Relaxed structures: CaLa5S8

One point defect at a time was put into CaLa5S8: S vacancy (site 1 of 2); Ca-on-La antisite (site 1 of 2); S interstitial. The perfect cell has 28 atoms. Its lattice was held, and the atoms relaxed.

A neutral S vacancy (site 1 of 2) in CaLa5S8 (I-4), 28-atom cell, relaxed in r2SCAN:
27
Lattice="-8.727 0 0 0 -8.727 0 0 0 8.7535" pbc="T T T"
S -0.602 -5.938 0.439
S -8.105 -2.8 0.378
La -6.533 -5.437 1.13
La -2.206 -3.246 1.108
S -3.692 -5.873 1.719
S -5.029 -2.786 1.833
La -4.361 -8.688 2.128
S -7.173 -8.08 2.699
S -1.574 -0.675 2.675
La -7.692 -2.183 3.202
La -1.128 -6.561 3.253
S -7.159 -4.964 3.949
S -1.572 -3.752 3.946
Ca -4.347 -4.411 4.375
S -3.789 -7.308 4.804
La -6.59 -7.573 5.536
La -2.109 -1.116 5.528
S -7.93 -1.545 6.03
S -0.698 -7.187 6.089
La -8.725 -4.346 6.551
S -2.835 -3.696 7.022
S -5.903 -5.019 7.052
La -3.261 -6.541 7.616
La -5.469 -2.2 7.675
S -5.919 -8.102 8.334
S -2.788 -0.615 8.33
Ca -8.716 -8.716 8.746

A neutral S vacancy (site 1 of 2) in CaLa5S8 (I-4), 28-atom cell, relaxed in PBEsol:
27
Lattice="-8.5778 0 0 0 -8.5778 0 0 0 8.6116" pbc="T T T"
S -0.619 -5.808 0.408
S -7.941 -2.773 0.352
La -6.422 -5.333 1.108
La -2.163 -3.199 1.082
S -3.613 -5.756 1.725
S -4.958 -2.757 1.839
La -4.284 -8.536 2.089
S -7.069 -7.923 2.627
S -1.536 -0.679 2.596
La -7.58 -2.147 3.143
La -1.1 -6.447 3.202
S -7.066 -4.897 3.903
S -1.527 -3.662 3.898
Ca -4.269 -4.364 4.304
S -3.706 -7.225 4.719
La -6.486 -7.437 5.442
La -2.042 -1.089 5.436
S -0.704 -7.08 6.018
S -7.765 -1.504 5.956
La -0.005 -4.274 6.446
S -5.787 -4.938 6.906
S -2.813 -3.61 6.874
La -3.218 -6.425 7.502
La -5.366 -2.162 7.583
S -5.797 -7.933 8.206
S -2.769 -0.625 8.204
Ca -8.57 -8.565 8.598

A neutral Ca-on-La antisite (site 1 of 2) in CaLa5S8 (I-4), 28-atom cell, relaxed in r2SCAN:
{"group": "P-4", "cell": {"a": 8.727, "c": 8.753}, "sites": [["Ca", "1a", 0, 0, 0], ["Ca", "2g", 0, 0.5, 0.2519], ["La", "1d", 0.5, 0.5, 0.5], ["La", "4h", 0.1272, 0.2485, 0.6255], ["La", "4h", 0.2479, 0.6314, 0.8798], ["S", "4h", 0.071, 0.1816, 0.3032], ["S", "4h", 0.0736, 0.3193, 0.9472], ["S", "4h", 0.1776, 0.5736, 0.5581], ["S", "4h", 0.3202, 0.5708, 0.201]]}

A neutral Ca-on-La antisite (site 1 of 2) in CaLa5S8 (I-4), 28-atom cell, relaxed in PBEsol:
{"group": "P-4", "cell": {"a": 8.578, "c": 8.612}, "sites": [["Ca", "1a", 0, 0, 0], ["Ca", "2g", 0, 0.5, 0.2514], ["La", "1d", 0.5, 0.5, 0.5], ["La", "4h", 0.1261, 0.2483, 0.6255], ["La", "4h", 0.2479, 0.6292, 0.8793], ["S", "4h", 0.074, 0.1784, 0.2997], ["S", "4h", 0.0761, 0.3225, 0.9504], ["S", "4h", 0.1748, 0.5762, 0.554], ["S", "4h", 0.3236, 0.5736, 0.2036]]}

A neutral S interstitial in CaLa5S8 (I-4), 28-atom cell, relaxed in r2SCAN:
{"group": "P-4", "cell": {"a": 8.727, "c": 8.753}, "sites": [["Ca", "2g", 0, 0.5, 0.2688], ["La", "1a", 0, 0, 0], ["La", "1d", 0.5, 0.5, 0.5], ["La", "4h", 0.127, 0.2497, 0.6237], ["La", "4h", 0.2525, 0.636, 0.8797], ["S", "1c", 0.5, 0.5, 0], ["S", "4h", 0.07, 0.1762, 0.3005], ["S", "4h", 0.0752, 0.3207, 0.9472], ["S", "4h", 0.1732, 0.5763, 0.5707], ["S", "4h", 0.2939, 0.5806, 0.2361]]}

A neutral S interstitial in CaLa5S8 (I-4), 28-atom cell, relaxed in PBEsol:
{"group": "P-4", "cell": {"a": 8.578, "c": 8.612}, "sites": [["Ca", "2g", 0, 0.5, 0.2577], ["La", "1a", 0, 0, 0], ["La", "1d", 0.5, 0.5, 0.5], ["La", "4h", 0.125, 0.25, 0.6216], ["La", "4h", 0.2493, 0.6308, 0.8756], ["S", "1c", 0.5, 0.5, 0], ["S", "4h", 0.0727, 0.1738, 0.2972], ["S", "4h", 0.0772, 0.3238, 0.9509], ["S", "4h", 0.1702, 0.578, 0.5624], ["S", "4h", 0.3013, 0.5852, 0.2348]]}
